Magnetic moments of Cr4Mn3AgO12 (Im-3)

The starting structure is that of NaV4Mn3O12 (R-3), with V replaced by Cr, and Na replaced by Ag.

Method
VASP relaxed the atoms and the lattice in PBE+U, with PBE PAW potentials (O, Cr_pv, Mn_pv, Ag), a 520 eV cutoff, Gaussian smearing of 0.05 eV, U = 3.7 eV on Cr d, U = 3.9 eV on Mn d and 4×4×4 k-points along the computed cell's own vectors. r2SCAN was run once at that geometry, with no U, from the same starting spins. Its potential for Cr has the 3p shell in the core. The spins are collinear and spin–orbit coupling is left out, so no moment has an orbital part. An atom's moment is the part within a sphere round it, so the atoms' moments needn't add up to the cell's. In a test, such moments on V to Ni lay typically 0.2 to 0.4 μB from measured ordered moments. In a test, a search of spin orders like the one below ended with antiparallel spins for three in four known antiferromagnets, and with parallel ones for seven in eight ferromagnets.

Computing times, on virtual CPUs of a shared Intel Xeon server
Method | k-points | Work | Runs | Total CPU time
PBE+U (VASP) | 4×4×4 | 1 cell of 20 atoms, relaxed | 5 | 2 h
r2SCAN (VASP) | 4×4×4 | 1 cell of 20 atoms, fixed geometry | 1 | 18 min
A total includes any relaxation, mostly from another method's geometry, and further runs for band edges, spin states, other properties or references, whose cells and meshes can differ.

In a metal, r2SCAN tends to overstate moments. The PBE+U formation energy is against the pure elements, each relaxed by the same method but with no U on Cr or Mn. It includes the fitted corrections of Wang et al. (2021) that the Materials Project uses: −0.687 eV for each O, −1.999 eV for each Cr and −1.668 eV for each Mn. In a test on known compounds, such values lay typically 0.05 eV per atom from measured enthalpies, and over 0.18 in one case of ten. It doesn't show whether the crystal is stable against other compounds.

Results
Net spin moment of the 20-atom cell: PBE+U gives 22.00 μB, r2SCAN gives 22.00 μB
Formation energy: PBE+U gives −1.948 eV/atom
Volume: PBE+U gives 10.42 Å³ per atom

In PBE+U the state given has parallel spins, and no gap or one of under 0.1 eV. Its spins started with sizes of 4 μB on Cr and 5 μB on Mn. The crystal was first relaxed from a start with parallel spins, and two other patterns of signs were then tried at that geometry. The first state is the one given. The nearest other had antiparallel spins that don't cancel, with a net moment of 2.00 μB for this cell, and lay 41 meV per atom of Cr or Mn above it. An order that wasn't tried may lie lower. The relaxation kept the symmetry of the atoms and their starting spins. Any distortions of under 0.02 Å were then averaged out. The crystal started in the space group R-3 and ended in Im-3.

Structure
The crystal is cubic, Im-3 (No. 204), with a = 7.469 Å. These and the sites are of the conventional cell, and the computed one has 20 atoms.

Element | Site | Position | Spin moment in PBE+U (μB) | Spin moment in r2SCAN (μB)
O | 24g | 0, 0.3143, 0.1806 | −0.13 | −0.05
Cr | 8c | 1/4, 1/4, 1/4 | 2.82 | 2.63
Mn | 6b | 0, 0, 1/2 | 3.95 | 3.81
Ag | 2a | 0, 0, 0 | −0.13 | −0.03